Relaxed structures: TaPd6Al

In TaPd6Al, every Pd atom was replaced by Cu, Zn or Pt. Each began in the structure of TaPd6Al, and the atoms and the lattice relaxed within its symmetry.

TaPd6Al (P4/mmm), relaxed in LDA (VASP):
{"group": "P4/mmm", "cell": {"a": 3.857, "c": 7.692}, "sites": [["Al", "1b", 0, 0, 0.5], ["Pd", "1c", 0.5, 0.5, 0], ["Pd", "1d", 0.5, 0.5, 0.5], ["Pd", "4i", 0, 0.5, 0.2484], ["Ta", "1a", 0, 0, 0]]}

TaPd6Al (P4/mmm), relaxed in r2SCAN-L (VASP):
{"group": "P4/mmm", "cell": {"a": 3.931, "c": 7.83}, "sites": [["Al", "1b", 0, 0, 0.5], ["Pd", "1c", 0.5, 0.5, 0], ["Pd", "1d", 0.5, 0.5, 0.5], ["Pd", "4i", 0, 0.5, 0.2483], ["Ta", "1a", 0, 0, 0]]}

TaPd6Al (P4/mmm), relaxed in HSE06 (our DFT code):
{"group": "P4/mmm", "cell": {"a": 3.9, "c": 7.787}, "sites": [["Al", "1b", 0, 0, 0.5], ["Pd", "1c", 0.5, 0.5, 0], ["Pd", "1d", 0.5, 0.5, 0.5], ["Pd", "4i", 0, 0.5, 0.2471], ["Ta", "1a", 0, 0, 0]]}

TaZn6Al (P4/mmm), relaxed in LDA (VASP):
{"group": "P4/mmm", "cell": {"a": 3.773, "c": 7.925}, "sites": [["Al", "1b", 0, 0, 0.5], ["Ta", "1a", 0, 0, 0], ["Zn", "1c", 0.5, 0.5, 0], ["Zn", "1d", 0.5, 0.5, 0.5], ["Zn", "4i", 0, 0.5, 0.2539]]}

TaZn6Al (P4/mmm), relaxed in r2SCAN+SOC (our DFT code):
{"group": "P4/mmm", "cell": {"a": 3.827, "c": 8.009}, "sites": [["Al", "1b", 0, 0, 0.5], ["Ta", "1a", 0, 0, 0], ["Zn", "1c", 0.5, 0.5, 0], ["Zn", "1d", 0.5, 0.5, 0.5], ["Zn", "4i", 0, 0.5, 0.2545]]}

TaZn6Al (P4/mmm), relaxed in HSE06 (our DFT code):
{"group": "P4/mmm", "cell": {"a": 3.893, "c": 8.004}, "sites": [["Al", "1b", 0, 0, 0.5], ["Ta", "1a", 0, 0, 0], ["Zn", "1c", 0.5, 0.5, 0], ["Zn", "1d", 0.5, 0.5, 0.5], ["Zn", "4i", 0, 0.5, 0.2524]]}

TaPt6Al (P4/mmm), relaxed in LDA (VASP):
{"group": "P4/mmm", "cell": {"a": 3.907, "c": 7.774}, "sites": [["Al", "1b", 0, 0, 0.5], ["Pt", "1c", 0.5, 0.5, 0], ["Pt", "1d", 0.5, 0.5, 0.5], ["Pt", "4i", 0, 0.5, 0.2484], ["Ta", "1a", 0, 0, 0]]}

TaPt6Al (P4/mmm), relaxed in r2SCAN-L (VASP):
{"group": "P4/mmm", "cell": {"a": 3.968, "c": 7.892}, "sites": [["Al", "1b", 0, 0, 0.5], ["Pt", "1c", 0.5, 0.5, 0], ["Pt", "1d", 0.5, 0.5, 0.5], ["Pt", "4i", 0, 0.5, 0.2481], ["Ta", "1a", 0, 0, 0]]}

TaPt6Al (P4/mmm), relaxed in r2SCAN+SOC (our DFT code):
{"group": "P4/mmm", "cell": {"a": 3.938, "c": 7.831}, "sites": [["Al", "1b", 0, 0, 0.5], ["Pt", "1c", 0.5, 0.5, 0], ["Pt", "1d", 0.5, 0.5, 0.5], ["Pt", "4i", 0, 0.5, 0.2485], ["Ta", "1a", 0, 0, 0]]}

TaCu6Al (P4/mmm), held on the lattice of TaPd6Al, relaxed in PBEsol (our DFT code):
{"group": "P4/mmm", "cell": {"a": 3.883, "c": 7.746}, "sites": [["Al", "1b", 0, 0, 0.5], ["Cu", "1c", 0.5, 0.5, 0], ["Cu", "1d", 0.5, 0.5, 0.5], ["Cu", "4i", 0, 0.5, 0.2499], ["Ta", "1a", 0, 0, 0]]}

TaCu6Al (P4/mmm), held on the lattice of TaPd6Al, relaxed in LDA (VASP):
{"group": "P4/mmm", "cell": {"a": 3.857, "c": 7.691}, "sites": [["Al", "1b", 0, 0, 0.5], ["Cu", "1c", 0.5, 0.5, 0], ["Cu", "1d", 0.5, 0.5, 0.5], ["Cu", "4i", 0, 0.5, 0.2501], ["Ta", "1a", 0, 0, 0]]}

TaCu6Al (P4/mmm), held on the lattice of TaPd6Al, relaxed in r2SCAN+SOC (our DFT code):
{"group": "P4/mmm", "cell": {"a": 3.906, "c": 7.783}, "sites": [["Al", "1b", 0, 0, 0.5], ["Cu", "1c", 0.5, 0.5, 0], ["Cu", "1d", 0.5, 0.5, 0.5], ["Cu", "4i", 0, 0.5, 0.2502], ["Ta", "1a", 0, 0, 0]]}

TaCu6Al (P4/mmm), held on the lattice of TaPd6Al, relaxed in HSE06 (our DFT code):
{"group": "P4/mmm", "cell": {"a": 3.9, "c": 7.786}, "sites": [["Al", "1b", 0, 0, 0.5], ["Cu", "1c", 0.5, 0.5, 0], ["Cu", "1d", 0.5, 0.5, 0.5], ["Cu", "4i", 0, 0.5, 0.2508], ["Ta", "1a", 0, 0, 0]]}
